Computed properties of KIn2Ga (F-43m)

KIn2Ga was derived from KIn3 (Fm-3m) by replacing 33.3% of the In by Ga in an ordered pattern.

Structure relaxed by PBEsol in the program GPAW. Relaxed separately: the machine-learned potential MACE-MPA-0, TPSS (VASP) and RPBE (Quantum ESPRESSO).

Computing times, on virtual CPUs of a shared server
Method | k-points | One run
PBEsol (GPAW) | 8×8×8 | 55 s on 2 CPUs
RPBE (Quantum ESPRESSO) | 8×8×8 | not given
TPSS (VASP) | 8×8×8 | not given
HSE06 (VASP) | 5×5×5 | not given
MACE-MPA-0 | n/a | under 1 s on 1 CPU
One run is the wall time to compute the 4-atom cell from scratch, at fixed geometry with those k-points, plus any analysis of its bands, orbitals and charges, which differs between methods.

Method | Formation energy (eV/atom) | Volume per atom (Å³) | Bulk modulus (GPa) | Shear modulus (GPa)
PBEsol | 0.016 | 25.33 | 31 | 3
MACE-MPA-0 | 0.019 | 27.57 | 22 | 3
TPSS | 0.054 | 26.63 | n/a | n/a
RPBE | 0.037 | 29.64 | n/a | n/a

It has no band gap in PBEsol.

At 0 K, PBEsol finds no imaginary vibration at the zone centre, though RPBE finds almost no stiffness against one strain.

Cubic, F-43m (No. 216), with a = 7.400 Å
K 4a (0, 0, 0)
Ga 4c (1/4, 1/4, 1/4)
In 4d (1/4, 1/4, 3/4), 4b (0, 0, 1/2)